Crystal record: ScMnCuPt (F-43m)

This crystal was derived from ScMnRhPt (F-43m) by replacing Rh by Cu.

How was it computed?
The geometry is from r2SCAN (our DFT code, 500 eV cutoff) under symmetry constraints. Values from the hybrid HSE06 (our DFT code) and PBEsol (our DFT code) follow a separate relaxation.

Computing times, on virtual CPUs of a shared AMD EPYC server
Method | k-points | One run
r2SCAN (our DFT code) | 10×10×10 | 58 s on 1 CPU
r2SCAN (VASP) | 10×10×10 | not given
PBEsol (our DFT code) | 10×10×10 | 25 s on 1 CPU
rMS-RPBEl (VASP) | 10×10×10 | not given
MS2 (VASP) | 10×10×10 | not given
r2SCAN+SOC (VASP) | 10×10×10 | not given
HSE06 (our DFT code) | 8×8×8 | 47 s on 6 CPUs
HISS (our DFT code) | 8×8×8 | 45 s on 6 CPUs
PBEsol+DMFT (w2dynamics) | 16×16×16 | not given
One run is the wall time to compute the 4-atom cell from scratch, at fixed geometry with those k-points, plus any analysis of its bands, orbitals and charges, which differs between methods. DMFT's k-points and times are for primitive cells, which can have fewer atoms, and one run covers its bands and all the iterations of its loop.

A machine-learned potential finds that this structure, once disturbed, distorts and gains at least 9 meV per atom. The formation energy's elemental references include antiferromagnetic fcc Mn. HSE06 tends to make a metal's bands too wide and its moments too large, so a GGA is often nearer to measurement. The density of states is a broadened average over interpolated bands, and can be 20% or more from the value at the Fermi level itself. Bulk ScMnCuPt was computed with parallel spins. At its relaxed geometry under PBEsol, the lower of two antiparallel starts ends about 25 meV per magnetic atom higher, and no other order was tried.

Where are the atoms?
The crystal is cubic (F-43m). Its primitive cell in POSCAR format:
ScMnCuPt
1.0
0 3.1629 3.1629
3.1629 0 3.1629
3.1629 3.1629 0
Sc Mn Cu Pt
1 1 1 1
Direct
0 0 0
0.5 0.5 0.5
0.75 0.75 0.75
0.25 0.25 0.25

What does the calculation predict?
Property | Method and value
Formation energy (eV/atom) | r2SCAN gives −0.641, HSE06 gives −0.706, PBEsol gives −0.401
Spin moment per atom (μB) | r2SCAN gives 1.08, HSE06 gives 1.14, PBEsol gives 1.04
Volume per atom (Å³) | r2SCAN gives 15.82, HSE06 gives 16.27, PBEsol gives 15.27
Bulk modulus (GPa) | HSE06 gives 119, PBEsol gives 137
Density of states at E_F (states/eV per atom) | r2SCAN gives 0.53, HSE06 gives 0.45, PBEsol gives 0.64

It has no band gap in r2SCAN. It has none in HSE06 or HISS either. Dynamical mean-field theory (PBEsol+DMFT in w2dynamics; U = 6 eV and J = 0.76 eV on Mn d) describes the paramagnet at 600 K. Such results depend on U and J. The paramagnet is a metal whose carriers scatter strongly off the large moments of Mn, so no mass enhancement is given. It has unscreened d moments of up to 3.8 μB.

What is known of its stability?
At 0 K, r2SCAN finds no imaginary vibration at the zone centre, though the machine-learned potential MACE-MPA-0 finds it unstable, with imaginary vibration in a supercell of 32 atoms (down to 35i cm⁻¹).